Relaxed structures: In2GaAsSb2

Films of In2GaAsSb2 were cut with (010) or (100) faces. Each has the bulk's composition, and bare surfaces. Indices refer to the conventional cell of the ordered crystal (Imm2). The in-plane lattice was held at the bulk's, and all atoms relaxed.

The (100) surface of In2GaAsSb2 (Imm2), 8.9 Å film, relaxed in PBE (VASP):
24
Lattice="13.495 0 0 0 6.3312 0 0 0 19.7107" pbc="T T F"
Sb 4.647 4.675 6.115
Sb 8.848 4.675 6.115
As 0 4.952 6.428
In 2.174 3.536 7.01
In 11.321 3.536 7.01
Ga 6.747 3.365 7.143
In 4.609 6.225 8.547
In 8.886 6.225 8.547
Ga 0 6.039 8.671
Sb 2.143 1.354 8.811
Sb 11.352 1.354 8.811
As 6.747 1.549 8.845
Sb 4.604 4.52 10.9
Sb 8.891 4.52 10.9
As 0 4.714 10.866
Ga 6.747 2.873 11.039
In 2.138 3.059 11.163
In 11.357 3.059 11.163
Ga 0 0.199 12.567
In 4.574 0.37 12.7
In 8.921 0.37 12.7
As 6.747 1.786 13.283
Sb 2.1 1.509 13.595
Sb 11.395 1.509 13.595
